Tetragonal AgAlZrSe4 from first principles

This crystal was derived from AgAlSnSe4 (I-4) by replacing Sn by Zr.

Structure relaxed by HSE06 in the program VASP. Also run on that structure: SCAN+rVV10 (VASP). Relaxed separately: r2SCAN (VASP) and the machine-learned potential PET-OMAD-S.

Computing times, on virtual CPUs of a shared AMD EPYC server
Method | k-points | One run
HSE06 (VASP) | 3×3×3 | 7.3 min on 6 CPUs
r2SCAN (VASP) | 6×6×6 | 3.6 min on 1 CPU
SCAN+rVV10 (VASP) | 6×6×6 | 4.2 min on 1 CPU
SCAN (VASP) | 6×6×6 | 5.7 min on 1 CPU
HSE03 (VASP) | 3×3×3 | 5.4 min on 4 CPUs
PET-OMAD-S | n/a | under 1 s on 1 CPU
One run is the wall time to compute the 7-atom cell from scratch, at fixed geometry with those k-points, plus any analysis of its bands, orbitals and charges, which differs between methods. Semilocal runs correct the energies, forces and stresses of HSE06 (VASP) for a coarse k-mesh, and a single run's time leaves them out.

SCAN+rVV10 is the meta-GGA SCAN with nonlocal correlation for dispersion forces. SCAN+rVV10 typically makes a semiconductor's gap 0.8 eV too narrow. The HSE06 k-mesh is coarse, which can put its gap about 0.05 eV off.

Property | HSE06 | r2SCAN | PET-OMAD-S | SCAN+rVV10
Band gap (eV) | 2.44 | 1.82 | n/a | 1.82
Formation energy (eV/atom) | −0.949 | −0.950 | −0.723 | n/a
Volume per atom (Å³) | 28.70 | 28.28 | 26.79 | n/a
Bulk modulus (GPa) | n/a | n/a | 24 | n/a
Harmonic-mean electron mass (m_e) | 0.760 | 0.833 | n/a | 0.826
Harmonic-mean hole mass (m_e) | 1.20 | 1.29 | n/a | 1.26

In HSE06 the gap is indirect.

At 0 K, PET-OMAD-S finds no imaginary vibration in a supercell of 56 atoms.

The crystal is tetragonal (I-4). Its primitive cell in fractional coordinates:
a, b, c = 6.963, 6.963, 6.963 Å; α, β, γ = 128.54°, 128.54°, 75.76°
Al 0.25 0.75 0.5
Se 0.136 0.6165 0.0241
Se 0.3836 0.4076 0.5196
Se 0.5924 0.1119 0.9759
Se 0.8881 0.864 0.4804
Ag 0 0 0
Zr 0.5 0.5 0

Zr has 4 Se at 2.54 Å; Al has 4 Se at 2.39 Å; Ag has 4 Se at 2.68 Å.